Relaxed structures: Au2CuIn4

In Au2CuIn4 at 1 GPa, every In atom was replaced by Al, Ga or Sn. Each began in the structure of Au2CuIn4, and the atoms and the lattice relaxed at 1 GPa within its symmetry.

Au2CuIn4 (C2/m), at 1 GPa, relaxed in PBEsol (GPAW):
{"group": "C2/m", "cell": {"a": 12.414, "b": 4.302, "c": 5.624, "beta": 108.91}, "sites": [["Au", "4i", 0.2141, 0, 0.3151], ["Cu", "2a", 0, 0, 0], ["In", "4i", 0.0554, 0.5, 0.3029], ["In", "4i", 0.1605, 0, 0.7902]]}

Au2CuIn4 (C2/m), at 1 GPa, relaxed in r2SCAN (GPAW):
{"group": "C2/m", "cell": {"a": 12.528, "b": 4.334, "c": 5.65, "beta": 108.63}, "sites": [["Au", "4i", 0.214, 0, 0.3131], ["Cu", "2a", 0, 0, 0], ["In", "4i", 0.0557, 0.5, 0.303], ["In", "4i", 0.1605, 0, 0.7899]]}

Au2CuAl4 (C2/m), at 1 GPa, relaxed in PBEsol (GPAW):
{"group": "C2/m", "cell": {"a": 11.859, "b": 3.928, "c": 5.343, "beta": 111.39}, "sites": [["Al", "4i", 0.0582, 0.5, 0.3072], ["Al", "4i", 0.1455, 0, 0.7746], ["Au", "4i", 0.2282, 0, 0.2962], ["Cu", "2a", 0, 0, 0]]}

Au2CuAl4 (C2/m), at 1 GPa, relaxed in r2SCAN (GPAW) (doubtful: it relaxed to a cell whose proportions differ from the given one's by over 8%):
{"group": "C2/m", "cell": {"a": 12.099, "b": 4.106, "c": 4.979, "beta": 111.91}, "sites": [["Al", "4i", 0.0609, 0.5, 0.3], ["Al", "4i", 0.1293, 0, 0.7152], ["Au", "4i", 0.2297, 0, 0.2788], ["Cu", "2a", 0, 0, 0]]}

Au2CuGa4 (C2/m), at 1 GPa, relaxed in PBEsol (GPAW) (doubtful):
{"group": "C2/m", "cell": {"a": 12.128, "b": 3.791, "c": 5.572, "beta": 111.98}, "sites": [["Au", "4i", 0.2282, 0, 0.294], ["Cu", "2a", 0, 0, 0], ["Ga", "4i", 0.0583, 0.5, 0.321], ["Ga", "4i", 0.1431, 0, 0.7873]]}

Au2CuSn4 (C2/m), at 1 GPa, relaxed in PBEsol (GPAW):
{"group": "C2/m", "cell": {"a": 12.651, "b": 4.261, "c": 5.842, "beta": 108.97}, "sites": [["Au", "4i", 0.216, 0, 0.3079], ["Cu", "2a", 0, 0, 0], ["Sn", "4i", 0.0579, 0.5, 0.3068], ["Sn", "4i", 0.1617, 0, 0.7985]]}

Au2CuSn4 (C2/m), at 1 GPa, relaxed in r2SCAN (GPAW):
{"group": "C2/m", "cell": {"a": 12.748, "b": 4.273, "c": 5.875, "beta": 107.32}, "sites": [["Au", "4i", 0.214, 0, 0.3046], ["Cu", "2a", 0, 0, 0], ["Sn", "4i", 0.0568, 0.5, 0.3054], ["Sn", "4i", 0.1637, 0, 0.8012]]}
